Relaxed structures: AlCu2InO4

Biaxial strain was applied to AlCu2InO4 in the (0001) plane. Positive strain is tensile. The atoms and the rest of the lattice relaxed, so that the only stress is the imposed one.

AlCu2InO4 (P-3m1), relaxed in PBEsol (GPAW):
{"group": "P-3m1", "cell": {"a": 3.068, "c": 11.579}, "sites": [["Al", "1a", 0, 0, 0], ["Cu", "2d", "1/3", "2/3", 0.7615], ["In", "1b", 0, 0, 0.5], ["O", "2d", "1/3", "2/3", 0.602], ["O", "2d", "1/3", "2/3", 0.9217]]}

AlCu2InO4 (P-3m1), -0.8% biaxial strain in the (0001) plane, relaxed in PBEsol (GPAW):
{"group": "P-3m1", "cell": {"a": 3.043, "c": 11.625}, "sites": [["Al", "1a", 0, 0, 0], ["Cu", "2d", "1/3", "2/3", 0.7617], ["In", "1b", 0, 0, 0.5], ["O", "2d", "1/3", "2/3", 0.6027], ["O", "2d", "1/3", "2/3", 0.9213]]}

AlCu2InO4 (P-3m1), -1.6% biaxial strain in the (0001) plane, relaxed in PBEsol (GPAW):
{"group": "P-3m1", "cell": {"a": 3.018, "c": 11.671}, "sites": [["Al", "1a", 0, 0, 0], ["Cu", "2d", "1/3", "2/3", 0.7618], ["In", "1b", 0, 0, 0.5], ["O", "2d", "1/3", "2/3", 0.6035], ["O", "2d", "1/3", "2/3", 0.921]]}

AlCu2InO4 (P-3m1), -2.4% biaxial strain in the (0001) plane, relaxed in PBEsol (GPAW) (doubtful):
{"group": "P-3m1", "cell": {"a": 2.994, "c": 11.716}, "sites": [["Al", "1a", 0, 0, 0], ["Cu", "2d", "1/3", "2/3", 0.762], ["In", "1b", 0, 0, 0.5], ["O", "2d", "1/3", "2/3", 0.6042], ["O", "2d", "1/3", "2/3", 0.9207]]}

AlCu2InO4 (P-3m1), -2.4% biaxial strain in the (0001) plane, other dimensions held, relaxed in PBEsol (GPAW):
{"group": "P-3m1", "cell": {"a": 2.994, "c": 11.579}, "sites": [["Al", "1a", 0, 0, 0], ["Cu", "2d", "1/3", "2/3", 0.7621], ["In", "1b", 0, 0, 0.5], ["O", "2d", "1/3", "2/3", 0.604], ["O", "2d", "1/3", "2/3", 0.9211]]}
